Computed properties of Sr4Mg4GaSiSn2 (Pm)

This crystal was derived from Sr2Mg2SiGe (P4mm) by rearranging the Si and Ge atoms into a pattern of space group P21/m, then replacing Ge by Sn, then replacing 50% of the Si by Ga in an ordered pattern.

Structure relaxed by r2SCAN in our DFT code. Relaxed separately: the hybrid HSE06 (our DFT code) and PBEsol (our DFT code).

Computing times, on virtual CPUs of a shared AMD EPYC server
Method | k-points | One run
r2SCAN (our DFT code) | 4×6×4 | 2.6 min on 1 CPU
r2SCAN (VASP) | 4×6×4 | not given
PBEsol (our DFT code) | 4×6×4 | 1.7 min on 1 CPU
r2SCAN+rVV10 (our DFT code) | 4×6×4 | 1.8 min on 1 CPU
HSE06 (our DFT code) | 4×6×4 | 3.7 min on 6 CPUs
One run is the wall time to compute the 12-atom cell from scratch, at fixed geometry with those k-points, plus any analysis of its bands, orbitals and charges, which differs between methods.

HSE06 tends to make a metal's bands too wide and its moments too large, so a GGA is often nearer to measurement. The density of states is a broadened average over interpolated bands, and can be 20% or more from the value at the Fermi level itself.

The crystal is monoclinic (Pm). Its primitive cell in extended XYZ format, in Å:
12
Lattice="0 -4.6428 7.9233 -4.6556 0 0 0 -4.6414 -7.9222" pbc="T T T"
Mg -2.328 -4.571 -2.713
Mg -2.328 -4.718 5.248
Mg 0 -2.376 -2.67
Mg 0 -6.902 -2.725
Ga -2.328 -2.321 -0.931
Sn -2.328 -6.964 -0.893
Sn 0 -4.636 3.428
Si 0 -4.645 -4.379
Sr 0 -0.07 0.002
Sr 0 -4.579 -0.005
Sr -2.328 -7.049 2.588
Sr -2.328 -2.232 2.559

Property | Method and value
Formation energy (eV/atom) | r2SCAN gives −0.540, HSE06 gives −0.500, PBEsol gives −0.489
Volume per atom (Å³) | r2SCAN gives 28.54, HSE06 gives 28.67, PBEsol gives 27.76
Density of states within 0.4 eV of E_F (states/eV per atom) | r2SCAN gives 0.26, HSE06 gives 0.22, PBEsol gives 0.30

It has no band gap in r2SCAN, and the states at the Fermi level are mainly Sn p and Ga p. It has none in HSE06 either. r2SCAN-L in the program VASP has no result, as it failed a test of convergence.

At 0 K, the machine-learned potential PET-OMAD-S finds no imaginary vibration in a supercell of 24 atoms.